Pb3Si (P-4m2)

Pb3Si was derived from Ge3Si (P-4m2; itself made from Ge by substitution) by replacing Ge by Pb.

The geometry is from PBEsol (VASP, 520 eV cutoff) under symmetry constraints. Values from the machine-learned potential PET-OMAD-S, r2SCAN (VASP) and PBE (GPAW) follow a separate relaxation.

Computing times, on virtual CPUs of a shared server
Method | k-points | One run
PBEsol (VASP) | 8×8×6 | not given
PBE (GPAW) | 8×8×6 | 3.1 min on 2 CPUs
r2SCAN (VASP) | 8×8×6 | not given
PET-OMAD-S | n/a | under 1 s on 1 CPU
One run is the wall time to compute the 4-atom cell from scratch, at fixed geometry with those k-points, plus any analysis of its bands, orbitals and charges, which differs between methods.

The density of states is a broadened average over interpolated bands, and can be 20% or more from the value at the Fermi level itself. The Fermi velocity is from interpolated bands, which at times puts it 10 to 20% too low.

Property | PBEsol | PET-OMAD-S | r2SCAN | PBE
Formation energy (eV/atom) | 0.421 | 0.380 | 0.331 | 0.364
Volume per atom (Å³) | 35.10 | 35.29 | 35.65 | 36.87
Bulk modulus (GPa) | n/a | 35 | n/a | n/a
Density of states at E_F (states/eV per atom) | 0.27 | n/a | 0.22 | 0.29
Shear modulus (GPa) | n/a | 11 | n/a | n/a
Debye temperature from elasticity (K) | n/a | 121 | n/a | n/a
Highest phonon at Γ (cm⁻¹) | 265 | 263 | n/a | n/a
Mean Fermi velocity (10⁵ m/s) | 6.3 | n/a | 6.7 | 5.9

It has no band gap in PBEsol, and the states at the Fermi level are mainly Pb p.

At 0 K, PBEsol finds a vibration that is very soft or unstable, though PBEsol in the program GPAW finds no imaginary vibration at the zone centre. In PBEsol it is unstable against its elements.

data_Pb3Si
_symmetry_space_group_name_H-M 'P-4m2'
_symmetry_Int_Tables_number 115
_cell_length_a 4.562
_cell_length_b 4.562
_cell_length_c 6.748
_cell_angle_alpha 90
_cell_angle_beta 90
_cell_angle_gamma 90
loop_
_atom_site_label
_atom_site_fract_x
_atom_site_fract_y
_atom_site_fract_z
Si1 0 0 0
Pb1 0 0.5 0.2211
Pb2 0.5 0.5 0.5